Relaxed structures: Hf2VMo2

A uniaxial stress strained Hf2VMo2 along [11-20]. Positive strain is tensile. Indices refer to the conventional cell of the ordered crystal (R-3m). The atoms and the rest of the lattice relaxed, so that the only stress is the imposed one.

Hf2VMo2 (R-3m), +1.2% uniaxial strain along [11-20], relaxed in r2SCAN:
{"group": "C2/m", "cell": {"a": 7.985, "b": 4.695, "c": 5.367, "beta": 120.12}, "sites": [["Hf", "4i", 0.2111, 0, 0.6303], ["Mo", "4i", 0.0946, 0.5, 0.7784], ["V", "2a", 0, 0, 0]]}

Hf2VMo2 (R-3m), +1.2% uniaxial strain along [11-20], relaxed in PBEsol:
{"group": "C2/m", "cell": {"a": 7.897, "b": 4.639, "c": 5.322, "beta": 119.95}, "sites": [["Hf", "4i", 0.2097, 0, 0.6269], ["Mo", "4i", 0.0962, 0.5, 0.7839], ["V", "2a", 0, 0, 0]]}

Hf2VMo2 (R-3m), +1.2% uniaxial strain along [11-20], relaxed in HSE06:
{"group": "C2/m", "cell": {"a": 7.985, "b": 4.696, "c": 5.372, "beta": 120.35}, "sites": [["Hf", "4i", 0.2123, 0, 0.6326], ["Mo", "4i", 0.0943, 0.5, 0.7754], ["V", "2a", 0, 0, 0]]}

Hf2VMo2 (R-3m), +2.4% uniaxial strain along [11-20], relaxed in r2SCAN:
{"group": "C2/m", "cell": {"a": 7.94, "b": 4.751, "c": 5.368, "beta": 120.38}, "sites": [["Hf", "4i", 0.2122, 0, 0.6303], ["Mo", "4i", 0.0964, 0.5, 0.7779], ["V", "2a", 0, 0, 0]]}

Hf2VMo2 (R-3m), +2.4% uniaxial strain along [11-20], relaxed in PBEsol:
{"group": "C2/m", "cell": {"a": 7.855, "b": 4.694, "c": 5.317, "beta": 120.13}, "sites": [["Hf", "4i", 0.2106, 0, 0.6269], ["Mo", "4i", 0.0975, 0.5, 0.7831], ["V", "2a", 0, 0, 0]]}

Hf2VMo2 (R-3m), +2.4% uniaxial strain along [11-20], relaxed in HSE06:
{"group": "C2/m", "cell": {"a": 7.945, "b": 4.751, "c": 5.376, "beta": 120.75}, "sites": [["Hf", "4i", 0.2138, 0, 0.6325], ["Mo", "4i", 0.0966, 0.5, 0.7747], ["V", "2a", 0, 0, 0]]}

Hf2VMo2 (R-3m), +3.6% uniaxial strain along [11-20], relaxed in r2SCAN:
{"group": "C2/m", "cell": {"a": 7.895, "b": 4.807, "c": 5.372, "beta": 120.67}, "sites": [["Hf", "4i", 0.2134, 0, 0.6303], ["Mo", "4i", 0.0984, 0.5, 0.7777], ["V", "2a", 0, 0, 0]]}

Hf2VMo2 (R-3m), +3.6% uniaxial strain along [11-20], relaxed in PBEsol:
{"group": "C2/m", "cell": {"a": 7.812, "b": 4.749, "c": 5.316, "beta": 120.35}, "sites": [["Hf", "4i", 0.2115, 0, 0.6269], ["Mo", "4i", 0.099, 0.5, 0.7826], ["V", "2a", 0, 0, 0]]}

Hf2VMo2 (R-3m), +3.6% uniaxial strain along [11-20], relaxed in HSE06:
{"group": "C2/m", "cell": {"a": 7.909, "b": 4.807, "c": 5.383, "beta": 121.23}, "sites": [["Hf", "4i", 0.2155, 0, 0.6324], ["Mo", "4i", 0.0991, 0.5, 0.7743], ["V", "2a", 0, 0, 0]]}

Hf2VMo2 (R-3m), +3.6% uniaxial strain along [11-20], other dimensions held, relaxed in r2SCAN:
{"group": "C2/m", "cell": {"a": 8.036, "b": 4.807, "c": 5.369, "beta": 119.93}, "sites": [["Hf", "4i", 0.2118, 0, 0.6315], ["Mo", "4i", 0.0944, 0.5, 0.7748], ["V", "2a", 0, 0, 0]]}

Hf2VMo2 (R-3m), +3.6% uniaxial strain along [11-20], other dimensions held, relaxed in PBEsol:
{"group": "C2/m", "cell": {"a": 7.94, "b": 4.749, "c": 5.329, "beta": 119.78}, "sites": [["Hf", "4i", 0.2106, 0, 0.6284], ["Mo", "4i", 0.0959, 0.5, 0.7797], ["V", "2a", 0, 0, 0]]}

Hf2VMo2 (R-3m), +3.6% uniaxial strain along [11-20], other dimensions held, relaxed in HSE06:
{"group": "C2/m", "cell": {"a": 8.037, "b": 4.807, "c": 5.364, "beta": 119.96}, "sites": [["Hf", "4i", 0.2127, 0, 0.6331], ["Mo", "4i", 0.094, 0.5, 0.772], ["V", "2a", 0, 0, 0]]}
